Li4NI (R-3m)

The starting structure is that of Li4NCl (R-3m), with Cl replaced by I.

Structure relaxed by PBE in the program VASP. Relaxed separately: the machine-learned potential PET-OMat-S.

Computing times, on virtual CPUs of a shared server
Method | k-points | One run
PBE (VASP) | 8×8×8 | not given
r2SCAN (GPAW) | 8×8×8 | 26 min on 2 CPUs
HSE06 (VASP) | 4×4×4 | not given
PET-OMat-S | n/a | under 1 s on 1 CPU
One run is the wall time to compute the 6-atom cell from scratch, at fixed geometry with those k-points, plus any analysis of its bands, orbitals and charges, which differs between methods.

The formation energy's elemental references include the I2 molecule.

data_Li4NI
_symmetry_space_group_name_H-M 'R-3m'
_symmetry_Int_Tables_number 166
_cell_length_a 3.873
_cell_length_b 3.873
_cell_length_c 21.86
_cell_angle_alpha 90
_cell_angle_beta 90
_cell_angle_gamma 120
loop_
_atom_site_label
_atom_site_fract_x
_atom_site_fract_y
_atom_site_fract_z
Li1 0 0 0.0869
Li2 0 0 0.3405
N1 0 0 0
I1 0 0 0.5

Property | PBE | PET-OMat-S
Formation energy (eV/atom) | −0.668 | −0.689
Bulk modulus (GPa) | 34 | 35
Shear modulus (GPa) | 21 | 35

At 0 K, PBE finds no imaginary vibration at the zone centre.